Relaxed structures: GaAl3BN5

In GaAl3BN5, every Ga atom was replaced by Sc or In. Each began in the structure of GaAl3BN5, and the atoms and the lattice relaxed within its symmetry.

GaAl3BN5 (Cm), unstable to distortion according to a learned potential, relaxed in HSE06 (VASP):
{"group": "Cm", "cell": {"a": 9.907, "b": 2.999, "c": 7.356, "beta": 118.89}, "sites": [["Al", "2a", 0.2915, 0.5, 0.1838], ["Al", "2a", 0.4111, 0, 0.6089], ["Al", "2a", 0.4931, 0.5, 0.9905], ["B", "2a", 0.1968, 0, 0.7934], ["Ga", "2a", 0.104, 0.5, 0.415], ["N", "2a", 0.0252, 0, 0.7554], ["N", "2a", 0.0925, 0.5, 0.1466], ["N", "2a", 0.2129, 0, 0.591], ["N", "2a", 0.283, 0.5, 0.9213], ["N", "2a", 0.3899, 0, 0.3441]]}

GaAl3BN5 (Cm), unstable to distortion according to a learned potential, relaxed in PBEsol (VASP):
{"group": "Cm", "cell": {"a": 9.934, "b": 3.005, "c": 7.377, "beta": 118.89}, "sites": [["Al", "2a", 0.2917, 0.5, 0.1836], ["Al", "2a", 0.4109, 0, 0.6088], ["Al", "2a", 0.4929, 0.5, 0.9905], ["B", "2a", 0.1966, 0, 0.7935], ["Ga", "2a", 0.1042, 0.5, 0.4151], ["N", "2a", 0.0257, 0, 0.7558], ["N", "2a", 0.0927, 0.5, 0.1472], ["N", "2a", 0.2127, 0, 0.5914], ["N", "2a", 0.2824, 0.5, 0.9202], ["N", "2a", 0.3902, 0, 0.344]]}

GaAl3BN5 (Cm), unstable to distortion according to a learned potential, relaxed in r2SCAN (VASP):
{"group": "Cm", "cell": {"a": 9.923, "b": 3.008, "c": 7.369, "beta": 118.88}, "sites": [["Al", "2a", 0.2918, 0.5, 0.1844], ["Al", "2a", 0.411, 0, 0.6088], ["Al", "2a", 0.4933, 0.5, 0.9907], ["B", "2a", 0.1963, 0, 0.7932], ["Ga", "2a", 0.1039, 0.5, 0.4144], ["N", "2a", 0.0245, 0, 0.7551], ["N", "2a", 0.0927, 0.5, 0.1458], ["N", "2a", 0.2131, 0, 0.591], ["N", "2a", 0.2838, 0.5, 0.9226], ["N", "2a", 0.3896, 0, 0.3441]]}

ScAl3BN5 (Cm), unstable to distortion according to a learned potential, relaxed in PBEsol (VASP):
{"group": "Cm", "cell": {"a": 10.02, "b": 3.041, "c": 7.542, "beta": 118.25}, "sites": [["Al", "2a", 0.2867, 0.5, 0.1802], ["Al", "2a", 0.4148, 0, 0.6134], ["Al", "2a", 0.4889, 0.5, 0.9802], ["B", "2a", 0.2004, 0, 0.7999], ["N", "2a", 0.0284, 0, 0.7519], ["N", "2a", 0.0851, 0.5, 0.1292], ["N", "2a", 0.2248, 0, 0.6098], ["N", "2a", 0.2836, 0.5, 0.9268], ["N", "2a", 0.3802, 0, 0.3442], ["Sc", "2a", 0.1069, 0.5, 0.4144]]}

ScAl3BN5 (Cm), unstable to distortion according to a learned potential, relaxed in r2SCAN (VASP):
{"group": "Cm", "cell": {"a": 10.025, "b": 3.048, "c": 7.536, "beta": 118.27}, "sites": [["Al", "2a", 0.2863, 0.5, 0.1804], ["Al", "2a", 0.4149, 0, 0.6135], ["Al", "2a", 0.4895, 0.5, 0.9805], ["B", "2a", 0.2004, 0, 0.7995], ["N", "2a", 0.0274, 0, 0.751], ["N", "2a", 0.0851, 0.5, 0.1273], ["N", "2a", 0.2257, 0, 0.6102], ["N", "2a", 0.2853, 0.5, 0.9293], ["N", "2a", 0.3788, 0, 0.344], ["Sc", "2a", 0.1066, 0.5, 0.4143]]}

InAl3BN5 (Cm), unstable to distortion according to a learned potential, relaxed in PBEsol (VASP):
{"group": "Cm", "cell": {"a": 10.102, "b": 3.063, "c": 7.564, "beta": 118.67}, "sites": [["Al", "2a", 0.2856, 0.5, 0.1797], ["Al", "2a", 0.4168, 0, 0.6134], ["Al", "2a", 0.4871, 0.5, 0.9769], ["B", "2a", 0.2011, 0, 0.8028], ["In", "2a", 0.1055, 0.5, 0.413], ["N", "2a", 0.0296, 0, 0.7514], ["N", "2a", 0.0844, 0.5, 0.1217], ["N", "2a", 0.2321, 0, 0.6205], ["N", "2a", 0.2844, 0.5, 0.9288], ["N", "2a", 0.3734, 0, 0.3418]]}

InAl3BN5 (Cm), unstable to distortion according to a learned potential, relaxed in r2SCAN (VASP):
{"group": "Cm", "cell": {"a": 10.098, "b": 3.067, "c": 7.557, "beta": 118.64}, "sites": [["Al", "2a", 0.0121, 0, 0.0224], ["Al", "2a", 0.0834, 0.5, 0.3865], ["Al", "2a", 0.2146, 0, 0.8199], ["B", "2a", 0.299, 0.5, 0.1979], ["In", "2a", 0.3949, 0, 0.5874], ["N", "2a", 0.1271, 0.5, 0.658], ["N", "2a", 0.2139, 0, 0.0689], ["N", "2a", 0.2679, 0.5, 0.3803], ["N", "2a", 0.4155, 0, 0.8793], ["N", "2a", 0.4714, 0.5, 0.2493]]}

ScAl3BN5 (Cm), held on the lattice of GaAl3BN5, relaxed in HSE06 (VASP):
{"group": "Cm", "cell": {"a": 9.907, "b": 2.999, "c": 7.356, "beta": 118.89}, "sites": [["Al", "2a", 0.0126, 0, 0.0218], ["Al", "2a", 0.0843, 0.5, 0.3866], ["Al", "2a", 0.2152, 0, 0.8203], ["B", "2a", 0.2976, 0.5, 0.1974], ["N", "2a", 0.1217, 0.5, 0.6578], ["N", "2a", 0.2162, 0, 0.0723], ["N", "2a", 0.2716, 0.5, 0.3883], ["N", "2a", 0.4163, 0, 0.8724], ["N", "2a", 0.4706, 0.5, 0.249], ["Sc", "2a", 0.3938, 0, 0.5841]]}

ScAl3BN5 (Cm), held on the lattice of GaAl3BN5, relaxed in PBEsol (VASP):
{"group": "Cm", "cell": {"a": 9.934, "b": 3.005, "c": 7.377, "beta": 118.89}, "sites": [["Al", "2a", 0.2855, 0.5, 0.1801], ["Al", "2a", 0.4153, 0, 0.613], ["Al", "2a", 0.4873, 0.5, 0.9785], ["B", "2a", 0.2019, 0, 0.8023], ["N", "2a", 0.0296, 0, 0.7515], ["N", "2a", 0.0841, 0.5, 0.1286], ["N", "2a", 0.2276, 0, 0.6113], ["N", "2a", 0.2832, 0.5, 0.9267], ["N", "2a", 0.3793, 0, 0.3424], ["Sc", "2a", 0.1062, 0.5, 0.4155]]}

ScAl3BN5 (Cm), held on the lattice of GaAl3BN5, relaxed in r2SCAN (VASP):
{"group": "Cm", "cell": {"a": 9.923, "b": 3.008, "c": 7.369, "beta": 118.88}, "sites": [["Al", "2a", 0.2852, 0.5, 0.1804], ["Al", "2a", 0.4155, 0, 0.6132], ["Al", "2a", 0.4879, 0.5, 0.9788], ["B", "2a", 0.2019, 0, 0.802], ["N", "2a", 0.0286, 0, 0.7507], ["N", "2a", 0.084, 0.5, 0.1267], ["N", "2a", 0.2285, 0, 0.6117], ["N", "2a", 0.2847, 0.5, 0.929], ["N", "2a", 0.3778, 0, 0.3423], ["Sc", "2a", 0.1059, 0.5, 0.4153]]}
